Relaxed structures: Na2ThAs2

One point defect at a time was put into Na2ThAs2: Na vacancy; As vacancy; Th vacancy. The perfect cell has 45 atoms. Its lattice was held, and the atoms relaxed.

Na2ThAs2 (P-3m1), relaxed in r2SCAN+D4:
{"group": "P-3m1", "cell": {"a": 4.479, "c": 7.519}, "sites": [["As", "2d", "1/3", "2/3", 0.2079], ["Na", "2d", "1/3", "2/3", 0.6206], ["Th", "1a", 0, 0, 0]]}

A neutral Na vacancy in Na2ThAs2 (P-3m1), 45-atom cell, relaxed in r2SCAN:
{"group": "R3m", "cell": {"a": 13.469, "c": 22.675}, "sites": [["As", "3a", 0, 0, 0.1621], ["As", "3a", 0, 0, 0.4856], ["As", "3a", 0, 0, 0.8198], ["As", "9b", 0.2204, 0.1102, 0.6246], ["As", "9b", 0.2211, 0.4422, 0.9598], ["As", "9b", 0.2215, 0.4431, 0.6224], ["As", "18c", 0.0033, 0.3359, 0.8196], ["Na", "3a", 0, 0, 0.3488], ["Na", "3a", 0, 0, 0.6823], ["Na", "9b", 0.1993, 0.0996, 0.0898], ["Na", "9b", 0.2212, 0.4423, 0.0958], ["Na", "9b", 0.2221, 0.4442, 0.4302], ["Na", "18c", 0.0008, 0.3369, 0.3492], ["Th", "9b", 0.1101, 0.5551, 0.2212], ["Th", "9b", 0.1106, 0.2212, 0.89], ["Th", "9b", 0.1107, 0.5553, 0.8909]]}

A neutral Na vacancy in Na2ThAs2 (P-3m1), 45-atom cell, relaxed in PBEsol:
{"group": "R3m", "cell": {"a": 13.384, "c": 22.482}, "sites": [["As", "3a", 0, 0, 0.1637], ["As", "3a", 0, 0, 0.4871], ["As", "3a", 0, 0, 0.8211], ["As", "9b", 0.2201, 0.11, 0.6231], ["As", "9b", 0.2211, 0.4423, 0.9584], ["As", "9b", 0.222, 0.444, 0.6213], ["As", "18c", 0.0036, 0.336, 0.8209], ["Na", "3a", 0, 0, 0.3483], ["Na", "3a", 0, 0, 0.6818], ["Na", "9b", 0.1986, 0.0993, 0.0903], ["Na", "9b", 0.2212, 0.4424, 0.0963], ["Na", "9b", 0.222, 0.4441, 0.4308], ["Na", "18c", 0.0009, 0.3371, 0.3486], ["Th", "9b", 0.1099, 0.555, 0.2211], ["Th", "9b", 0.1104, 0.5552, 0.891], ["Th", "9b", 0.1107, 0.2213, 0.8899]]}

A neutral Na vacancy in Na2ThAs2 (P-3m1), 45-atom cell, relaxed in r2SCAN+D4:
{"group": "R3m", "cell": {"a": 13.436, "c": 22.557}, "sites": [["As", "3a", 0, 0, 0.1618], ["As", "3a", 0, 0, 0.4854], ["As", "3a", 0, 0, 0.8195], ["As", "9b", 0.2204, 0.1102, 0.6249], ["As", "9b", 0.2211, 0.4422, 0.9601], ["As", "9b", 0.2216, 0.4432, 0.6227], ["As", "18c", 0.0033, 0.3359, 0.8193], ["Na", "3a", 0, 0, 0.3491], ["Na", "3a", 0, 0, 0.6826], ["Na", "9b", 0.1992, 0.0996, 0.0896], ["Na", "9b", 0.2212, 0.4424, 0.0956], ["Na", "9b", 0.2221, 0.4441, 0.4299], ["Na", "18c", 0.0008, 0.3369, 0.3494], ["Th", "9b", 0.1101, 0.5551, 0.2212], ["Th", "9b", 0.1106, 0.2212, 0.8899], ["Th", "9b", 0.1107, 0.5553, 0.8909]]}

A neutral As vacancy in Na2ThAs2 (P-3m1), 45-atom cell, spin-polarized, relaxed in r2SCAN:
{"group": "R3m", "cell": {"a": 13.469, "c": 22.675}, "sites": [["As", "3a", 0, 0, 0.4859], ["As", "3a", 0, 0, 0.8184], ["As", "9b", 0.2203, 0.1101, 0.6266], ["As", "9b", 0.2203, 0.1102, 0.2889], ["As", "9b", 0.2222, 0.4444, 0.622], ["As", "18c", 0.0017, 0.3369, 0.8191], ["Na", "3a", 0, 0, 0.0062], ["Na", "3a", 0, 0, 0.347], ["Na", "3a", 0, 0, 0.6838], ["Na", "9b", 0.1995, 0.0997, 0.102], ["Na", "9b", 0.2207, 0.4414, 0.4295], ["Na", "9b", 0.2209, 0.1105, 0.4281], ["Na", "18c", 0.0066, 0.3377, 0.6827], ["Th", "9b", 0.0988, 0.5494, 0.8932], ["Th", "9b", 0.1099, 0.555, 0.5533], ["Th", "9b", 0.111, 0.222, 0.5543]]}

A neutral As vacancy in Na2ThAs2 (P-3m1), 45-atom cell, spin-polarized, relaxed in PBEsol:
{"group": "R3m", "cell": {"a": 13.384, "c": 22.482}, "sites": [["As", "3a", 0, 0, 0.487], ["As", "3a", 0, 0, 0.8193], ["As", "9b", 0.2192, 0.1096, 0.6257], ["As", "9b", 0.2203, 0.1101, 0.2874], ["As", "9b", 0.2221, 0.1111, 0.9531], ["As", "18c", 0.0017, 0.3373, 0.8202], ["Na", "3a", 0, 0, 0.005], ["Na", "3a", 0, 0, 0.3465], ["Na", "3a", 0, 0, 0.684], ["Na", "9b", 0.195, 0.0975, 0.1043], ["Na", "9b", 0.2203, 0.4406, 0.43], ["Na", "9b", 0.2208, 0.1104, 0.4283], ["Na", "18c", 0.0081, 0.3384, 0.6824], ["Th", "9b", 0.0978, 0.5489, 0.8937], ["Th", "9b", 0.1098, 0.5549, 0.5528], ["Th", "9b", 0.1109, 0.2218, 0.5542]]}

A neutral As vacancy in Na2ThAs2 (P-3m1), 45-atom cell, spin-polarized, relaxed in r2SCAN+D4:
{"group": "R3m", "cell": {"a": 13.436, "c": 22.557}, "sites": [["As", "3a", 0, 0, 0.4855], ["As", "3a", 0, 0, 0.8182], ["As", "9b", 0.2203, 0.1101, 0.2893], ["As", "9b", 0.2203, 0.1102, 0.6268], ["As", "9b", 0.2222, 0.4444, 0.6225], ["As", "18c", 0.0017, 0.3368, 0.8187], ["Na", "3a", 0, 0, 0.0068], ["Na", "3a", 0, 0, 0.3474], ["Na", "3a", 0, 0, 0.6839], ["Na", "9b", 0.1996, 0.0998, 0.1016], ["Na", "9b", 0.2208, 0.4416, 0.4293], ["Na", "9b", 0.221, 0.1105, 0.4277], ["Na", "18c", 0.0064, 0.3374, 0.6829], ["Th", "9b", 0.0991, 0.5496, 0.8931], ["Th", "9b", 0.11, 0.555, 0.5533], ["Th", "9b", 0.111, 0.2221, 0.5544]]}

A neutral Th vacancy in Na2ThAs2 (P-3m1), 45-atom cell, spin-polarized, relaxed in r2SCAN:
{"group": "R-3m", "cell": {"a": 13.469, "c": 22.675}, "sites": [["As", "18h", 0.1006, 0.5503, 0.7349], ["As", "18h", 0.1106, 0.2212, 0.7364], ["As", "18h", 0.1108, 0.2216, 0.403], ["Na", "18h", 0.1082, 0.2165, 0.8788], ["Na", "18h", 0.1086, 0.2173, 0.5394], ["Na", "18h", 0.1111, 0.5555, 0.8726], ["Th", "6c", 0, 0, 0.3312], ["Th", "18f", 0, 0.335, 0]]}

A neutral Th vacancy in Na2ThAs2 (P-3m1), 45-atom cell, spin-polarized, relaxed in r2SCAN+D4:
{"group": "R-3m", "cell": {"a": 13.436, "c": 22.557}, "sites": [["As", "18h", 0.1012, 0.5506, 0.7349], ["As", "18h", 0.1106, 0.2212, 0.7368], ["As", "18h", 0.1108, 0.2216, 0.4033], ["Na", "18h", 0.1082, 0.2164, 0.8784], ["Na", "18h", 0.1088, 0.2176, 0.5393], ["Na", "18h", 0.111, 0.5555, 0.8723], ["Th", "6c", 0, 0, 0.3313], ["Th", "18f", 0, 0.3349, 0]]}
